Relaxed structures: Cu2SiS3

In Cu2SiS3, one S atom in 18 (next to 3 Cu and 1 Si) was replaced by Cl, As or Se. All runs used one cell of 36 atoms, in which the atoms and the lattice relaxed.

Cu2SiS3 (Cm), relaxed in r2SCAN:
{"group": "Cm", "cell": {"a": 6.353, "b": 10.909, "c": 6.042, "beta": 90.0}, "sites": [["Cu", "4b", 0.1642, 0.1613, 0.9996], ["Cu", "4b", 0.3359, 0.3387, 0.4997], ["S", "2a", 0.1547, 0.5, 0.3424], ["S", "2a", 0.3453, 0, 0.8423], ["S", "4b", 0.1766, 0.1616, 0.3747], ["S", "4b", 0.3234, 0.3384, 0.8747], ["Si", "2a", 0.1693, 0.5, 0.9706], ["Si", "2a", 0.3306, 0, 0.4705]]}

Cu2SiS3 (Cm), relaxed in PBEsol:
{"group": "Cm", "cell": {"a": 6.296, "b": 10.822, "c": 6.008, "beta": 90.0}, "sites": [["Cu", "4b", 0.165, 0.1611, 0.9999], ["Cu", "4b", 0.3351, 0.3389, 0.5], ["S", "2a", 0.1581, 0.5, 0.3446], ["S", "2a", 0.342, 0, 0.8444], ["S", "4b", 0.1742, 0.1637, 0.3733], ["S", "4b", 0.3258, 0.3363, 0.8734], ["Si", "2a", 0.1703, 0.5, 0.9706], ["Si", "2a", 0.3296, 0, 0.4705]]}

Cu2SiS3 (Cm), relaxed in r2SCAN+rVV10:
{"group": "Cm", "cell": {"a": 6.326, "b": 10.862, "c": 6.025, "beta": 90.0}, "sites": [["Cu", "4b", 0.164, 0.1611, 0.9998], ["Cu", "4b", 0.3361, 0.3389, 0.4999], ["S", "2a", 0.1556, 0.5, 0.3426], ["S", "2a", 0.3444, 0, 0.8425], ["S", "4b", 0.1764, 0.1622, 0.3743], ["S", "4b", 0.3235, 0.3378, 0.8744], ["Si", "2a", 0.1693, 0.5, 0.9707], ["Si", "2a", 0.3306, 0, 0.4707]]}

Cl substituting for S (next to 3 Cu and 1 Si) in Cu2SiS3 (Cm), 1 in 18, spin-polarized, relaxed in r2SCAN:
36
Lattice="-5.457 3.2829 -6.1853 5.4664 3.2867 -6.1919 0.0014 -6.2597 -6.0251" pbc="T T T"
Si 0.018 2.373 -15.569
Cu -1.7 -0.766 -15.324
Cu 1.701 -0.722 -15.287
S -0.028 2.461 -13.33
S 1.741 -1.002 -13.008
S -1.723 -0.947 -13.033
Cu 1.769 1.204 -12.732
Si 0.012 4.572 -12.594
Si -0.015 -1.992 -12.36
Cu 3.711 -1.935 -12.266
Cu -1.702 1.224 -12.273
Cu -3.671 -1.909 -12.245
S 0.018 4.42 -10.429
S -0.028 -2.03 -10.088
S -3.679 -1.877 -9.962
S 3.725 -1.895 -9.997
S -1.723 1.287 -10.002
Cl 1.608 1.373 -9.927
Si -0.001 -4.102 -9.302
Cu -3.659 2.292 -9.293
Cu 3.988 2.436 -9.201
Si -0.149 2.498 -9.237
Cu -1.772 -0.831 -9.138
Cu 1.81 -1.256 -9.043
S -0.002 -4.065 -7.036
S -3.672 2.2 -7.028
S 3.658 2.171 -7.018
S -1.76 -0.998 -6.855
S -0.01 2.175 -6.885
S 1.786 -1.047 -6.834
Si -0.003 -2.016 -6.275
Cu 1.83 1.125 -6.084
Cu -1.868 1.162 -6.069
S 0.016 -2.145 -4.03
S -1.812 1.218 -3.806
S 1.788 1.193 -3.816

Cl substituting for S (next to 3 Cu and 1 Si) in Cu2SiS3 (Cm), 1 in 18, spin-polarized, relaxed in PBEsol:
36
Lattice="-5.4039 3.2458 -6.1274 5.423 3.2449 -6.145 0.0102 -6.2066 -5.9858" pbc="T T T"
Si 0.044 2.32 -15.437
Cu -1.659 -0.787 -15.204
Cu 1.705 -0.747 -15.173
S -0.009 2.407 -13.198
S 1.754 -0.965 -12.921
S -1.719 -0.932 -12.944
Si 0.011 4.53 -12.507
Cu 1.745 1.207 -12.43
Si 0.002 -1.971 -12.27
Cu 3.684 -1.918 -12.178
Cu -1.673 1.208 -12.181
Cu -3.629 -1.898 -12.143
S 0.031 4.393 -10.337
S -0.016 -2.009 -10.007
S -3.605 -1.889 -9.886
S 3.686 -1.908 -9.931
S -1.7 1.238 -9.935
Cl 1.656 1.296 -9.923
Si 0.014 -4.091 -9.24
Cu -3.601 2.244 -9.217
Cu 3.901 2.352 -9.155
Si -0.127 2.467 -9.159
Cu -1.739 -0.85 -9.064
Cu 1.8 -1.202 -9.001
S 0.01 -4.058 -6.976
S -3.611 2.19 -6.975
S 3.592 2.164 -6.979
S -1.768 -0.992 -6.811
S 1.803 -1.028 -6.803
S -0.017 2.132 -6.817
Si 0.006 -1.996 -6.235
Cu -1.852 1.134 -6.015
Cu 1.812 1.107 -6.04
S 0.032 -2.112 -3.99
S -1.819 1.177 -3.778
S 1.805 1.153 -3.797

Cl substituting for S (next to 3 Cu and 1 Si) in Cu2SiS3 (Cm), 1 in 18, spin-polarized, relaxed in r2SCAN+rVV10:
36
Lattice="-5.4248 3.2673 -6.1571 5.4419 3.2687 -6.1717 0.0072 -6.2268 -6.0011" pbc="T T T"
Si 0.036 2.359 -15.506
Cu -1.669 -0.76 -15.261
Cu 1.701 -0.719 -15.226
S -0.016 2.446 -13.272
S 1.74 -0.984 -12.96
S -1.712 -0.939 -12.985
Cu 1.75 1.209 -12.562
Si 0.011 4.555 -12.555
Si -0.006 -1.983 -12.312
Cu -3.646 -1.895 -12.188
Cu 3.698 -1.92 -12.222
Cu -1.678 1.22 -12.224
S 0.028 4.405 -10.396
S -0.021 -2.016 -10.051
S 3.709 -1.887 -9.963
S -1.692 1.28 -9.963
S -3.638 -1.869 -9.917
Cl 1.64 1.337 -9.93
Si 0.007 -4.085 -9.266
Cu -3.621 2.28 -9.259
Cu 3.938 2.399 -9.19
Si -0.118 2.489 -9.201
Cu -1.749 -0.825 -9.092
Cu 1.805 -1.207 -9.025
S 0.004 -4.05 -7.009
S -3.647 2.195 -7.003
S 3.625 2.165 -7.006
S -0.018 2.153 -6.863
S -1.76 -1.001 -6.824
S 1.789 -1.039 -6.816
Si 0.003 -2.003 -6.25
Cu 1.821 1.118 -6.063
Cu -1.865 1.147 -6.042
S 0.028 -2.129 -4.013
S -1.81 1.206 -3.791
S 1.79 1.185 -3.807

As substituting for S (next to 3 Cu and 1 Si) in Cu2SiS3 (Cm), 1 in 18, relaxed in r2SCAN:
36
Lattice="-5.4724 3.1977 -6.0681 5.4706 3.166 -6.0832 0.0268 -6.3616 -6.0744" pbc="T T T"
Si 0.017 2.105 -15.368
Cu 1.764 -1.051 -15.218
Cu -1.758 -1.045 -15.168
S 0.006 2.201 -13.127
S 1.787 -1.144 -12.954
S -1.746 -1.103 -12.898
Si 0.017 -2.1 -12.326
Si 0 4.253 -12.303
Cu 3.713 -2.145 -12.172
Cu 1.783 1.031 -12.215
Cu -3.688 -2.115 -12.145
Cu -1.748 1.056 -12.112
S 0.015 -2.178 -10.063
S -0.036 4.175 -10.07
S 3.747 -2.1 -9.905
S -3.688 -2.041 -9.873
As 1.905 1.044 -9.916
S -1.808 1.164 -9.853
Si 0.007 -4.243 -9.299
Si 0.017 2.087 -9.303
Cu 1.826 -1.148 -9.065
Cu -1.757 -1.006 -9.132
Cu -3.732 2.17 -9.084
Cu 3.8 2.168 -9.076
S 0.018 -4.158 -7.042
S -0.03 2.22 -7.007
S -1.735 -1.105 -6.871
S 1.792 -1.124 -6.811
S 3.711 2.043 -6.823
S -3.711 2.072 -6.817
Si 0.013 -2.099 -6.265
Cu -1.771 1.048 -6.067
Cu 1.748 1.062 -6.081
S 0.035 -2.21 -4.013
S -1.786 1.127 -3.8
S 1.744 1.131 -3.803

As substituting for S (next to 3 Cu and 1 Si) in Cu2SiS3 (Cm), 1 in 18, relaxed in PBEsol:
36
Lattice="-5.4251 3.1694 -6.0323 5.4252 3.1394 -6.0483 0.0263 -6.3039 -6.0377" pbc="T T T"
Si 0.019 2.078 -15.274
Cu -1.747 -1.04 -15.072
Cu 1.749 -1.049 -15.128
S 0.007 2.161 -13.032
S 1.795 -1.112 -12.885
S -1.756 -1.072 -12.827
Si 0.017 -2.069 -12.25
Cu 1.772 1.037 -12.156
Si 0.001 4.223 -12.227
Cu -3.662 -2.086 -12.071
Cu 3.685 -2.116 -12.103
Cu -1.73 1.059 -12.038
S 0.013 -2.133 -9.989
S -0.039 4.156 -9.994
S 3.695 -2.099 -9.859
As 1.922 1.014 -9.863
S -3.633 -2.042 -9.822
S -1.814 1.144 -9.8
Si 0.003 -4.21 -9.248
Si 0.025 2.059 -9.25
Cu -1.742 -1 -9.079
Cu 1.81 -1.166 -9.005
Cu -3.709 2.149 -9.026
Cu 3.802 2.147 -9.015
S 0.016 -4.14 -6.99
S -0.028 2.185 -6.956
S -1.744 -1.073 -6.839
S 1.799 -1.093 -6.778
S 3.656 2.04 -6.791
S -3.659 2.073 -6.783
Si 0.013 -2.072 -6.232
Cu -1.756 1.049 -6.031
Cu 1.729 1.063 -6.044
S 0.037 -2.176 -3.98
S -1.797 1.096 -3.787
S 1.749 1.106 -3.791

As substituting for S (next to 3 Cu and 1 Si) in Cu2SiS3 (Cm), 1 in 18, relaxed in r2SCAN+rVV10:
36
Lattice="-5.4471 3.1849 -6.0511 5.445 3.1513 -6.067 0.0284 -6.3321 -6.0568" pbc="T T T"
Si 0.018 2.095 -15.324
Cu 1.756 -1.044 -15.175
Cu -1.748 -1.04 -15.121
S 0.006 2.187 -13.089
S -1.744 -1.092 -12.863
S 1.786 -1.133 -12.921
Si 0.019 -2.086 -12.29
Si 0 4.235 -12.268
Cu 1.775 1.031 -12.181
Cu -3.674 -2.102 -12.11
Cu 3.699 -2.134 -12.139
Cu -1.737 1.055 -12.076
S 0.016 -2.161 -10.034
S -0.037 4.16 -10.04
S 3.726 -2.095 -9.882
As 1.904 1.035 -9.89
S -3.663 -2.033 -9.848
S -1.805 1.159 -9.826
Si 0.007 -4.223 -9.273
Si 0.019 2.077 -9.276
Cu -1.746 -1.001 -9.107
Cu -3.718 2.163 -9.055
Cu 1.819 -1.149 -9.036
Cu 3.793 2.158 -9.049
S 0.019 -4.143 -7.023
S -0.03 2.208 -6.987
S -1.733 -1.096 -6.855
S 1.791 -1.115 -6.793
S 3.688 2.035 -6.806
S -3.688 2.067 -6.799
Si 0.013 -2.088 -6.247
Cu 1.736 1.06 -6.063
Cu -1.762 1.044 -6.05
S 0.036 -2.197 -4.002
S -1.786 1.118 -3.792
S 1.74 1.124 -3.795

Se substituting for S (next to 3 Cu and 1 Si) in Cu2SiS3 (Cm), 1 in 18, relaxed in r2SCAN:
36
Lattice="-5.4754 3.1887 -6.0553 5.4766 3.1833 -6.0593 0.0054 -6.3724 -6.0575" pbc="T T T"
Si 0.004 2.103 -15.324
Cu 1.768 -1.05 -15.161
Cu -1.777 -1.05 -15.133
S -0.008 2.203 -13.078
S 1.774 -1.152 -12.892
S -1.764 -1.122 -12.864
Si 0.002 -2.106 -12.29
Si -0.002 4.263 -12.283
Cu 1.777 1.039 -12.247
Cu -3.705 -2.138 -12.115
Cu 3.714 -2.138 -12.12
Cu -1.76 1.046 -12.104
S -0.006 -2.196 -10.038
S -0.018 4.187 -10.033
S 3.727 -2.081 -9.853
Se 1.825 1.098 -9.864
S -3.703 -2.057 -9.843
S -1.802 1.148 -9.836
Si -0.001 -4.254 -9.264
Si -0.045 2.132 -9.246
Cu 1.779 -1.168 -9.051
Cu -1.768 -1.025 -9.105
Cu -3.73 2.164 -9.072
Cu 3.832 2.197 -9.047
S 0.004 -4.171 -7.013
S -0.017 2.205 -6.996
S -1.747 -1.117 -6.836
S 1.776 -1.133 -6.797
S -3.713 2.06 -6.804
S 3.711 2.058 -6.799
Si 0.005 -2.11 -6.237
Cu -1.777 1.042 -6.055
Cu 1.762 1.047 -6.065
S 0.017 -2.21 -3.988
S -1.768 1.14 -3.787
S 1.757 1.136 -3.79

Se substituting for S (next to 3 Cu and 1 Si) in Cu2SiS3 (Cm), 1 in 18, relaxed in PBEsol:
36
Lattice="-5.4314 3.1608 -6.0211 5.4327 3.1553 -6.0251 0.0054 -6.316 -6.0231" pbc="T T T"
Si 0.004 2.076 -15.238
Cu 1.754 -1.047 -15.073
Cu -1.762 -1.048 -15.045
S -0.01 2.165 -12.992
S -1.773 -1.095 -12.799
S 1.783 -1.125 -12.828
Si 0.002 -2.079 -12.22
Cu 1.764 1.036 -12.177
Si -0.001 4.233 -12.213
Cu -3.676 -2.112 -12.044
Cu 3.686 -2.112 -12.049
Cu -1.745 1.044 -12.033
S -0.009 -2.157 -9.969
S -0.017 4.17 -9.964
S -3.652 -2.057 -9.795
S 3.674 -2.081 -9.805
S -1.81 1.121 -9.789
Se 1.834 1.073 -9.815
Si -0.001 -4.223 -9.212
Si -0.044 2.106 -9.195
Cu -1.754 -1.021 -9.052
Cu 1.762 -1.165 -8.996
Cu -3.7 2.14 -9.019
Cu 3.806 2.174 -8.99
S 0.004 -4.154 -6.961
S -0.015 2.167 -6.944
S -1.755 -1.088 -6.806
S 1.784 -1.106 -6.765
S -3.661 2.06 -6.774
S 3.659 2.057 -6.766
Si 0.005 -2.084 -6.203
Cu -1.762 1.042 -6.02
Cu 1.747 1.045 -6.03
S 0.018 -2.174 -3.954
S -1.776 1.113 -3.775
S 1.765 1.109 -3.778

Se substituting for S (next to 3 Cu and 1 Si) in Cu2SiS3 (Cm), 1 in 18, relaxed in r2SCAN+rVV10:
36
Lattice="-5.451 3.175 -6.0376 5.4523 3.1696 -6.0416 0.0054 -6.3446 -6.0396" pbc="T T T"
Si 0.005 2.093 -15.279
Cu -1.767 -1.047 -15.087
Cu 1.758 -1.046 -15.115
S -0.009 2.19 -13.039
S 1.772 -1.145 -12.857
S -1.762 -1.114 -12.828
Si 0.002 -2.096 -12.253
Cu 1.768 1.035 -12.209
Si -0.002 4.246 -12.246
Cu -3.691 -2.128 -12.078
Cu 3.701 -2.127 -12.084
Cu -1.749 1.042 -12.067
S -0.007 -2.182 -10.008
S -0.018 4.173 -10.003
S -3.681 -2.051 -9.816
S 3.705 -2.075 -9.826
S -1.8 1.141 -9.809
Se 1.824 1.091 -9.837
Si -0.001 -4.236 -9.236
Si -0.044 2.121 -9.219
Cu -1.758 -1.021 -9.078
Cu 1.77 -1.163 -9.023
Cu -3.716 2.155 -9.044
Cu 3.818 2.188 -9.018
S 0.004 -4.157 -6.991
S -0.017 2.192 -6.974
S -1.745 -1.109 -6.818
S 1.774 -1.125 -6.778
S -3.691 2.054 -6.786
S 3.688 2.052 -6.781
Si 0.005 -2.099 -6.218
Cu -1.767 1.039 -6.037
Cu 1.751 1.044 -6.047
S 0.017 -2.197 -3.976
S -1.766 1.133 -3.778
S 1.754 1.129 -3.782
